Relaxed structures: HfWS2Se2

One point defect at a time was put into HfWS2Se2: Se vacancy (next to 3 Hf); Se vacancy (next to 3 W). The perfect cell has 24 atoms. Its lattice was held, and the atoms relaxed.

HfWS2Se2 (P3m1), relaxed in rVV10:
{"group": "P3m1", "cell": {"a": 3.455, "c": 12.699}, "sites": [["Hf", "1b", "1/3", "2/3", 0.7563], ["S", "1a", 0, 0, 0.8801], ["S", "1b", "1/3", "2/3", 0.3714], ["Se", "1a", 0, 0, 0.6154], ["Se", "1b", "1/3", "2/3", 0.1224], ["W", "1a", 0, 0, 0.2544]]}

A neutral Se vacancy (next to 3 Hf) in HfWS2Se2 (P3m1), 24-atom cell, relaxed in rVV10:
{"group": "P3m1", "cell": {"a": 6.909, "c": 12.699}, "sites": [["Hf", "1c", "2/3", "1/3", 0.248], ["Hf", "3d", 0.1873, 0.3745, 0.2379], ["S", "1a", 0, 0, 0.1679], ["S", "1c", "2/3", "1/3", 0.6265], ["S", "3d", 0.1665, 0.3329, 0.6264], ["S", "3d", 0.5049, 0.0098, 0.1131], ["Se", "1c", "2/3", "1/3", 0.8753], ["Se", "3d", 0.1664, 0.3327, 0.8757], ["Se", "3d", 0.5002, 0.0005, 0.3871], ["W", "1a", 0, 0, 0.7436], ["W", "3d", 0, 0.5, 0.7438]]}

A neutral Se vacancy (next to 3 W) in HfWS2Se2 (P3m1), 24-atom cell, relaxed in rVV10:
{"group": "P3m1", "cell": {"a": 6.909, "c": 12.699}, "sites": [["Hf", "1a", 0, 0, 0.23], ["Hf", "3d", 0.0002, 0.5001, 0.247], ["S", "1a", 0, 0, 0.6314], ["S", "1b", "1/3", "2/3", 0.1224], ["S", "3d", 0.3392, 0.1696, 0.1177], ["S", "3d", 0.5032, 0.0064, 0.6293], ["Se", "1b", "1/3", "2/3", 0.3873], ["Se", "3d", 0.0025, 0.5013, 0.878], ["Se", "3d", 0.3276, 0.1638, 0.3827], ["W", "1b", "1/3", "2/3", 0.7452], ["W", "3d", 0.3272, 0.1636, 0.7466]]}
